Relaxed structures: MgTaNbO6

A uniaxial stress strained MgTaNbO6 along [001]. Positive strain is tensile. The atoms and the rest of the lattice relaxed, so that the only stress is the imposed one.

MgTaNbO6 (P-421m), relaxed in r2SCAN:
{"group": "P-42_1m", "cell": {"a": 4.726, "c": 9.187}, "sites": [["Mg", "2c", 0, 0.5, 0.2499], ["Nb", "2c", 0, 0.5, 0.5819], ["O", "4e", 0.1894, 0.6894, 0.7503], ["O", "4e", 0.2019, 0.7019, 0.4255], ["O", "4e", 0.2024, 0.7024, 0.0746], ["Ta", "2c", 0, 0.5, 0.9176]]}

MgTaNbO6 (P-421m), -0.8% uniaxial strain along [001], relaxed in r2SCAN:
{"group": "P-42_1m", "cell": {"a": 4.738, "c": 9.114}, "sites": [["Mg", "2c", 0, 0.5, 0.2498], ["Nb", "2c", 0, 0.5, 0.5814], ["O", "4e", 0.1895, 0.6895, 0.7502], ["O", "4e", 0.202, 0.702, 0.425], ["O", "4e", 0.2026, 0.7026, 0.0751], ["Ta", "2c", 0, 0.5, 0.918]]}

MgTaNbO6 (P-421m), -0.8% uniaxial strain along [001], relaxed in PBEsol:
{"group": "P-42_1m", "cell": {"a": 4.739, "c": 9.092}, "sites": [["Mg", "2c", 0, 0.5, 0.2499], ["Nb", "2c", 0, 0.5, 0.5812], ["O", "4e", 0.1896, 0.6896, 0.7499], ["O", "4e", 0.2025, 0.7025, 0.4256], ["O", "4e", 0.2029, 0.7029, 0.0749], ["Ta", "2c", 0, 0.5, 0.9178]]}

MgTaNbO6 (P-421m), -1.6% uniaxial strain along [001], relaxed in r2SCAN:
{"group": "P-42_1m", "cell": {"a": 4.749, "c": 9.04}, "sites": [["Mg", "2c", 0, 0.5, 0.2498], ["Nb", "2c", 0, 0.5, 0.5808], ["O", "4e", 0.1896, 0.6896, 0.7501], ["O", "4e", 0.2021, 0.7021, 0.4245], ["O", "4e", 0.2029, 0.7029, 0.0756], ["Ta", "2c", 0, 0.5, 0.9184]]}

MgTaNbO6 (P-421m), -1.6% uniaxial strain along [001], relaxed in PBEsol:
{"group": "P-42_1m", "cell": {"a": 4.75, "c": 9.018}, "sites": [["Mg", "2c", 0, 0.5, 0.2499], ["Nb", "2c", 0, 0.5, 0.5807], ["O", "4e", 0.1897, 0.6897, 0.7498], ["O", "4e", 0.2027, 0.7027, 0.4251], ["O", "4e", 0.2032, 0.7032, 0.0754], ["Ta", "2c", 0, 0.5, 0.9182]]}

MgTaNbO6 (P-421m), -2.4% uniaxial strain along [001], relaxed in r2SCAN:
{"group": "P-42_1m", "cell": {"a": 4.76, "c": 8.967}, "sites": [["Mg", "2c", 0, 0.5, 0.2498], ["Nb", "2c", 0, 0.5, 0.5803], ["O", "4e", 0.1898, 0.6898, 0.75], ["O", "4e", 0.2023, 0.7023, 0.424], ["O", "4e", 0.2031, 0.7031, 0.0761], ["Ta", "2c", 0, 0.5, 0.9188]]}

MgTaNbO6 (P-421m), -2.4% uniaxial strain along [001], relaxed in PBEsol:
{"group": "P-42_1m", "cell": {"a": 4.762, "c": 8.945}, "sites": [["Mg", "2c", 0, 0.5, 0.2499], ["Nb", "2c", 0, 0.5, 0.5802], ["O", "4e", 0.1899, 0.6899, 0.7497], ["O", "4e", 0.2029, 0.7029, 0.4246], ["O", "4e", 0.2035, 0.7035, 0.0759], ["Ta", "2c", 0, 0.5, 0.9186]]}

MgTaNbO6 (P-421m), -2.4% uniaxial strain along [001], other dimensions held, relaxed in r2SCAN:
{"group": "P-42_1m", "cell": {"a": 4.726, "c": 8.967}, "sites": [["Mg", "2c", 0, 0.5, 0.2498], ["Nb", "2c", 0, 0.5, 0.5807], ["O", "4e", 0.1909, 0.6909, 0.7501], ["O", "4e", 0.2021, 0.7021, 0.4234], ["O", "4e", 0.2027, 0.7027, 0.0767], ["Ta", "2c", 0, 0.5, 0.9184]]}

MgTaNbO6 (P-421m), -2.4% uniaxial strain along [001], other dimensions held, relaxed in PBEsol:
{"group": "P-42_1m", "cell": {"a": 4.727, "c": 8.945}, "sites": [["Mg", "2c", 0, 0.5, 0.25], ["Nb", "2c", 0, 0.5, 0.5806], ["O", "4e", 0.191, 0.691, 0.7497], ["O", "4e", 0.2026, 0.7026, 0.4239], ["O", "4e", 0.203, 0.703, 0.0766], ["Ta", "2c", 0, 0.5, 0.9182]]}
